K2MgCdAs2 (P-4m2)

The starting structure is a calculated one from the Open Quantum Materials Database.

r2SCAN: meta-GGA DFT (VASP), gave the structure
HSE06: hybrid DFT (VASP), at the r2SCAN geometry

Computing times, on virtual CPUs of a shared Intel Xeon server
Method | k-points | One run
r2SCAN (VASP) | 6×6×4 | 2.3 min on 1 CPU
mBJ (VASP) | 6×6×4 | 3.4 min on 1 CPU
HSE06 (VASP) | 3×3×2 | 2 min on 1 CPU
HSEsol (VASP) | 3×3×2 | 2.3 min on 1 CPU
One run is the wall time to compute the 6-atom cell from scratch, at fixed geometry with those k-points, plus any analysis of its bands, orbitals and charges, which differs between methods.

A mobility here is the drift mobility that phonons alone allow, with no impurities, defects or alloy disorder; a Hall mobility can be 0.6 to 2 times that. It is from the Boltzmann equation at the r2SCAN geometry, with bands fitted to a separate HSE06 run and spin–orbit coupling added. The phonons and couplings are PBEsol's, as the program for them takes no meta-GGA. The phonons are adjusted to match the speeds of sound and zone-centre vibrations of r2SCAN (VASP), and PBEsol's permittivity is lowered by a rule tuned to measured ones. In tests with r2SCAN the mobility was 0.7 to 1.2 times the highest measured one for the purest crystals (Si, Ge, GaAs and InP). Across 33 crystals this ratio was typically 1.3, as it was with PBEsol, and between 0.8 and 5 in four cases out of five. A change of under about 10% can be numerical.

Band gap (eV): r2SCAN gives 1.02, HSE06 gives 1.28
Formation energy (eV/atom): r2SCAN gives −0.711
Volume per atom (Å³): r2SCAN gives 27.09
Electron mobility at 300 K (mean over directions), in cm²/(V s): r2SCAN gives 556

In r2SCAN the gap is nearly direct; the valence edge is mainly As p; the conduction edge is mainly As s and Cd s. LDA in the program GPAW disagrees on the band gap, giving 0.36 eV. All-electron PBEsol in the program FLEUR disagrees on the band gap, giving 0.49 eV.

At 0 K, r2SCAN finds no imaginary vibration at the zone centre.

The crystal is tetragonal (P-4m2). Its primitive cell in JSON:
{"lattice_angstrom": [[4.5432, 0.0, 0.0], [0.0, 4.5432, 0.0], [0.0, 0.0, 7.875]], "species": ["Mg", "K", "K", "As", "As", "Cd"], "fractional": [[0.0, 0.0, 0.0], [0.0, 0.5, 0.3536], [0.5, 0.0, 0.6464], [0.0, 0.5, 0.8007], [0.5, 0.0, 0.1993], [0.5, 0.5, 0.0]]}